Relaxed structures: K2SiAsP

A uniaxial stress strained K2SiAsP along [001]. Positive strain is tensile. Indices refer to the conventional cell of the ordered crystal (Ima2). The atoms and the rest of the lattice relaxed, so that the only stress is the imposed one.

K2SiAsP (Ima2), relaxed in HSE06 (VASP):
{"group": "Ima2", "cell": {"a": 6.231, "b": 13.161, "c": 6.977}, "sites": [["As", "4b", 0.25, 0.6018, 0.9169], ["K", "4b", 0.25, 0.1477, 0.5856], ["K", "4b", 0.25, 0.6422, 0.4125], ["P", "4b", 0.25, 0.0929, 0.088], ["Si", "4a", 0, 0, 0.247]]}

K2SiAsP (Ima2), -0.8% uniaxial strain along [001], relaxed in HSE06 (VASP):
{"group": "Ima2", "cell": {"a": 6.236, "b": 13.193, "c": 6.922}, "sites": [["As", "4b", 0.25, 0.6017, 0.9173], ["K", "4b", 0.25, 0.1477, 0.5861], ["K", "4b", 0.25, 0.6427, 0.4125], ["P", "4b", 0.25, 0.0928, 0.0873], ["Si", "4a", 0, 0, 0.2468]]}

K2SiAsP (Ima2), -0.8% uniaxial strain along [001], relaxed in PBEsol (VASP):
{"group": "Ima2", "cell": {"a": 6.21, "b": 13.093, "c": 6.827}, "sites": [["As", "4b", 0.25, 0.6045, 0.919], ["K", "4b", 0.25, 0.1475, 0.586], ["K", "4b", 0.25, 0.6418, 0.4128], ["P", "4b", 0.25, 0.0953, 0.0855], ["Si", "4a", 0, 0, 0.2468]]}

K2SiAsP (Ima2), -0.8% uniaxial strain along [001], relaxed in r2SCAN (VASP):
{"group": "Ima2", "cell": {"a": 6.224, "b": 13.191, "c": 6.89}, "sites": [["As", "4b", 0.25, 0.6024, 0.9185], ["K", "4b", 0.25, 0.1477, 0.5864], ["K", "4b", 0.25, 0.6428, 0.4126], ["P", "4b", 0.25, 0.0933, 0.0859], ["Si", "4a", 0, 0, 0.2466]]}

K2SiAsP (Ima2), -1.6% uniaxial strain along [001], relaxed in HSE06 (VASP):
{"group": "Ima2", "cell": {"a": 6.242, "b": 13.228, "c": 6.867}, "sites": [["As", "4b", 0.25, 0.6017, 0.9176], ["K", "4b", 0.25, 0.1479, 0.5864], ["K", "4b", 0.25, 0.6431, 0.4126], ["P", "4b", 0.25, 0.0928, 0.0867], ["Si", "4a", 0, 0, 0.2467]]}

K2SiAsP (Ima2), -1.6% uniaxial strain along [001], relaxed in PBEsol (VASP):
{"group": "Ima2", "cell": {"a": 6.216, "b": 13.128, "c": 6.772}, "sites": [["As", "4b", 0.25, 0.6044, 0.9193], ["K", "4b", 0.25, 0.1477, 0.5862], ["K", "4b", 0.25, 0.6423, 0.413], ["P", "4b", 0.25, 0.0953, 0.0848], ["Si", "4a", 0, 0, 0.2467]]}

K2SiAsP (Ima2), -1.6% uniaxial strain along [001], relaxed in r2SCAN (VASP):
{"group": "Ima2", "cell": {"a": 6.229, "b": 13.226, "c": 6.834}, "sites": [["As", "4b", 0.25, 0.6024, 0.9188], ["K", "4b", 0.25, 0.1479, 0.5866], ["K", "4b", 0.25, 0.6433, 0.4127], ["P", "4b", 0.25, 0.0933, 0.0853], ["Si", "4a", 0, 0, 0.2465]]}

K2SiAsP (Ima2), -2.4% uniaxial strain along [001], relaxed in HSE06 (VASP):
{"group": "Ima2", "cell": {"a": 6.247, "b": 13.265, "c": 6.811}, "sites": [["As", "4b", 0.25, 0.6017, 0.918], ["K", "4b", 0.25, 0.148, 0.5867], ["K", "4b", 0.25, 0.6436, 0.4128], ["P", "4b", 0.25, 0.0928, 0.086], ["Si", "4a", 0, 0, 0.2466]]}

K2SiAsP (Ima2), -2.4% uniaxial strain along [001], relaxed in PBEsol (VASP):
{"group": "Ima2", "cell": {"a": 6.222, "b": 13.166, "c": 6.717}, "sites": [["As", "4b", 0.25, 0.6043, 0.9197], ["K", "4b", 0.25, 0.148, 0.5863], ["K", "4b", 0.25, 0.6428, 0.4132], ["P", "4b", 0.25, 0.0952, 0.0842], ["Si", "4a", 0, 0, 0.2465]]}

K2SiAsP (Ima2), -2.4% uniaxial strain along [001], relaxed in r2SCAN (VASP):
{"group": "Ima2", "cell": {"a": 6.235, "b": 13.263, "c": 6.779}, "sites": [["As", "4b", 0.25, 0.6022, 0.9194], ["K", "4b", 0.25, 0.1482, 0.5866], ["K", "4b", 0.25, 0.6439, 0.4131], ["P", "4b", 0.25, 0.0932, 0.0845], ["Si", "4a", 0, 0, 0.2463]]}

K2SiAsP (Ima2), -2.4% uniaxial strain along [001], other dimensions held, relaxed in HSE06 (VASP):
{"group": "Ima2", "cell": {"a": 6.231, "b": 13.16, "c": 6.811}, "sites": [["As", "4b", 0.25, 0.6021, 0.9185], ["K", "4b", 0.25, 0.1482, 0.5877], ["K", "4b", 0.25, 0.6434, 0.4118], ["P", "4b", 0.25, 0.0934, 0.0855], ["Si", "4a", 0, 0, 0.2465]]}

K2SiAsP (Ima2), -2.4% uniaxial strain along [001], other dimensions held, relaxed in PBEsol (VASP):
{"group": "Ima2", "cell": {"a": 6.204, "b": 13.059, "c": 6.717}, "sites": [["As", "4b", 0.25, 0.6048, 0.9203], ["K", "4b", 0.25, 0.148, 0.5872], ["K", "4b", 0.25, 0.6425, 0.4124], ["P", "4b", 0.25, 0.0958, 0.0836], ["Si", "4a", 0, 0, 0.2465]]}

K2SiAsP (Ima2), -2.4% uniaxial strain along [001], other dimensions held, relaxed in r2SCAN (VASP):
{"group": "Ima2", "cell": {"a": 6.218, "b": 13.159, "c": 6.779}, "sites": [["As", "4b", 0.25, 0.6027, 0.9199], ["K", "4b", 0.25, 0.1483, 0.5875], ["K", "4b", 0.25, 0.6436, 0.4122], ["P", "4b", 0.25, 0.0938, 0.084], ["Si", "4a", 0, 0, 0.2463]]}
